Relaxed structures: Ba2Y2O5

In Ba2Y2O5, every Y atom was replaced by Al, La or Er. Each began in the structure of Ba2Y2O5, and the atoms and the lattice relaxed within its symmetry.

Ba2Y2O5 (P4/mmm), unstable to distortion according to a learned potential, relaxed in PBEsol (VASP):
{"group": "P4/mmm", "cell": {"a": 4.354, "c": 8.338}, "sites": [["Ba", "1a", 0, 0, 0], ["Ba", "1b", 0, 0, 0.5], ["O", "1c", 0.5, 0.5, 0], ["O", "4i", 0, 0.5, 0.2934], ["Y", "2h", 0.5, 0.5, 0.2514]]}

Ba2Y2O5 (P4/mmm), unstable to distortion according to a learned potential, relaxed in r2SCAN (VASP):
{"group": "P4/mmm", "cell": {"a": 4.388, "c": 8.411}, "sites": [["Ba", "1a", 0, 0, 0], ["Ba", "1b", 0, 0, 0.5], ["O", "1c", 0.5, 0.5, 0], ["O", "4i", 0, 0.5, 0.2918], ["Y", "2h", 0.5, 0.5, 0.2506]]}

Ba2Y2O5 (P4/mmm), unstable to distortion according to a learned potential, relaxed in TM (VASP):
{"group": "P4/mmm", "cell": {"a": 4.392, "c": 8.346}, "sites": [["Ba", "1a", 0, 0, 0], ["Ba", "1b", 0, 0, 0.5], ["O", "1c", 0.5, 0.5, 0], ["O", "4i", 0, 0.5, 0.2924], ["Y", "2h", 0.5, 0.5, 0.2522]]}

Ba2Al2O5 (P4/mmm), unstable to distortion according to a learned potential, relaxed in PBEsol (VASP):
{"group": "P4/mmm", "cell": {"a": 3.826, "c": 8.08}, "sites": [["Al", "2h", 0.5, 0.5, 0.2232], ["Ba", "1a", 0, 0, 0], ["Ba", "1b", 0, 0, 0.5], ["O", "1c", 0.5, 0.5, 0], ["O", "4i", 0, 0.5, 0.2654]]}

Ba2Al2O5 (P4/mmm), unstable to distortion according to a learned potential, relaxed in r2SCAN (VASP):
{"group": "P4/mmm", "cell": {"a": 3.835, "c": 8.147}, "sites": [["Al", "2h", 0.5, 0.5, 0.2213], ["Ba", "1a", 0, 0, 0], ["Ba", "1b", 0, 0, 0.5], ["O", "1c", 0.5, 0.5, 0], ["O", "4i", 0, 0.5, 0.2638]]}

Ba2Al2O5 (P4/mmm), unstable to distortion according to a learned potential, relaxed in TM (VASP):
{"group": "P4/mmm", "cell": {"a": 3.837, "c": 8.117}, "sites": [["Al", "2h", 0.5, 0.5, 0.2226], ["Ba", "1a", 0, 0, 0], ["Ba", "1b", 0, 0, 0.5], ["O", "1c", 0.5, 0.5, 0], ["O", "4i", 0, 0.5, 0.264]]}

Ba2La2O5 (P4/mmm), unstable to distortion according to a learned potential, relaxed in PBEsol (VASP):
{"group": "P4/mmm", "cell": {"a": 4.576, "c": 8.59}, "sites": [["Ba", "1a", 0, 0, 0], ["Ba", "1b", 0, 0, 0.5], ["La", "2h", 0.5, 0.5, 0.2613], ["O", "1c", 0.5, 0.5, 0], ["O", "4i", 0, 0.5, 0.3056]]}

Ba2La2O5 (P4/mmm), unstable to distortion according to a learned potential, relaxed in r2SCAN (VASP):
{"group": "P4/mmm", "cell": {"a": 4.624, "c": 8.606}, "sites": [["Ba", "1a", 0, 0, 0], ["Ba", "1b", 0, 0, 0.5], ["La", "2h", 0.5, 0.5, 0.2614], ["O", "1c", 0.5, 0.5, 0], ["O", "4i", 0, 0.5, 0.3027]]}

Ba2La2O5 (P4/mmm), unstable to distortion according to a learned potential, relaxed in TM (VASP):
{"group": "P4/mmm", "cell": {"a": 4.625, "c": 8.531}, "sites": [["Ba", "1a", 0, 0, 0], ["Ba", "1b", 0, 0, 0.5], ["La", "2h", 0.5, 0.5, 0.2631], ["O", "1c", 0.5, 0.5, 0], ["O", "4i", 0, 0.5, 0.3038]]}

Ba2La2O5 (P4/mmm), held on the lattice of Ba2Y2O5, relaxed in HSE06 (VASP):
{"group": "P4/mmm", "cell": {"a": 4.371, "c": 8.423}, "sites": [["Ba", "1a", 0, 0, 0], ["Ba", "1b", 0, 0, 0.5], ["La", "2h", 0.5, 0.5, 0.2621], ["O", "1c", 0.5, 0.5, 0], ["O", "4i", 0, 0.5, 0.3118]]}

Ba2La2O5 (P4/mmm), held on the lattice of Ba2Y2O5, relaxed in PBEsol (VASP):
{"group": "P4/mmm", "cell": {"a": 4.354, "c": 8.338}, "sites": [["Ba", "1a", 0, 0, 0], ["Ba", "1b", 0, 0, 0.5], ["La", "2h", 0.5, 0.5, 0.2634], ["O", "1c", 0.5, 0.5, 0], ["O", "4i", 0, 0.5, 0.3137]]}

Ba2La2O5 (P4/mmm), held on the lattice of Ba2Y2O5, relaxed in r2SCAN (VASP):
{"group": "P4/mmm", "cell": {"a": 4.388, "c": 8.411}, "sites": [["Ba", "1a", 0, 0, 0], ["Ba", "1b", 0, 0, 0.5], ["La", "2h", 0.5, 0.5, 0.2631], ["O", "1c", 0.5, 0.5, 0], ["O", "4i", 0, 0.5, 0.3114]]}

Ba2La2O5 (P4/mmm), held on the lattice of Ba2Y2O5, relaxed in TM (VASP):
{"group": "P4/mmm", "cell": {"a": 4.392, "c": 8.344}, "sites": [["Ba", "1a", 0, 0, 0], ["Ba", "1b", 0, 0, 0.5], ["La", "2h", 0.5, 0.5, 0.2645], ["O", "1c", 0.5, 0.5, 0], ["O", "4i", 0, 0.5, 0.3125]]}
